Monoclinic BaMo2WSe3 from first principles

This crystal was derived from BaMo3Se3 (P63/m) by replacing 33.3% of the Mo by W in an ordered pattern.

Method
r2SCAN: meta-GGA DFT (VASP), gave the structure
PBEsol: plane-wave DFT (GPAW), relaxed for itself
PET-MAD-S 1.6: machine-learned potential, relaxed for itself
optPBE-vdW: plane-wave DFT (VASP), relaxed for itself

Computing times, on virtual CPUs of a shared Intel Xeon server
Method | k-points | One run
r2SCAN (VASP) | 4×4×7 | not given
PBEsol (GPAW) | 4×4×7 | 3.4 min on 6 CPUs
optPBE-vdW (VASP) | 4×4×7 | not given
PET-MAD-S 1.6 | n/a | under 1 s on 1 CPU
One run is the wall time to compute the 14-atom cell from scratch, at fixed geometry with those k-points, plus any analysis of its bands, orbitals and charges, which differs between methods.

optPBE-vdW is a nonlocal van der Waals functional whose exchange was fitted to molecular dimers. The density of states is a broadened average over interpolated bands, and can be 20% or more from the value at the Fermi level itself.

Structure
data_BaMo2WSe3
_symmetry_space_group_name_H-M 'P21/m'
_symmetry_Int_Tables_number 11
_cell_length_a 9.035
_cell_length_b 4.497
_cell_length_c 9.054
_cell_angle_alpha 90
_cell_angle_beta 119.9
_cell_angle_gamma 90
loop_
_atom_site_label
_atom_site_fract_x
_atom_site_fract_y
_atom_site_fract_z
Se1 0.3 0.75 0.3724
Se2 0.3752 0.25 0.0745
Se3 0.9281 0.25 0.302
Mo1 0.1848 0.75 0.0353
Mo2 0.0376 0.25 0.8522
W1 0.1461 0.25 0.1816
Ba1 0.3324 0.25 0.6645

Properties
Method | Formation energy (eV/atom) | Volume per atom (Å³) | Bulk modulus (GPa) | Density of states within 0.4 eV of E_F (states/eV per atom)
r2SCAN | −0.893 | 22.78 | n/a | 0.43
PBEsol | −0.784 | 21.77 | n/a | 0.47
PET-MAD-S 1.6 | −0.923 | 22.87 | 51 | n/a
optPBE-vdW | −0.779 | 23.07 | n/a | 0.50

It has no band gap in r2SCAN, and the states at the Fermi level are mainly Mo d and W d.

Stability
At 0 K, PET-MAD-S 1.6 finds no imaginary vibration in a supercell of 28 atoms.